Relaxed structures: FeCu3

Films of FeCu3 with (110) faces were cut to different thicknesses. Each has the bulk's composition, and bare surfaces. Indices refer to the conventional cell of the ordered crystal (P4/mmm). On the cubic axes of the simpler crystal in which Fe and Cu aren't told apart, (110) is of the type {100}. The in-plane lattice was held at the bulk's, and all atoms relaxed.

The (110) surface of FeCu3 (P4/mmm), 5.4 Å film, spin-polarized, relaxed in PBE (Quantum ESPRESSO) (doubtful):
12
Lattice="7.3768 0 0 0 3.5917 0 0 0 16.5863" pbc="T T F"
Cu 1.863 0 6.52
Cu 5.514 0 6.52
Cu 3.688 1.796 6.49
Fe 0 1.796 6.623
Fe 0 0 8.293
Cu 3.688 0 8.293
Cu 1.902 1.796 8.293
Cu 5.474 1.796 8.293
Fe 0 1.796 9.963
Cu 1.863 0 10.066
Cu 5.514 0 10.066
Cu 3.688 1.796 10.096
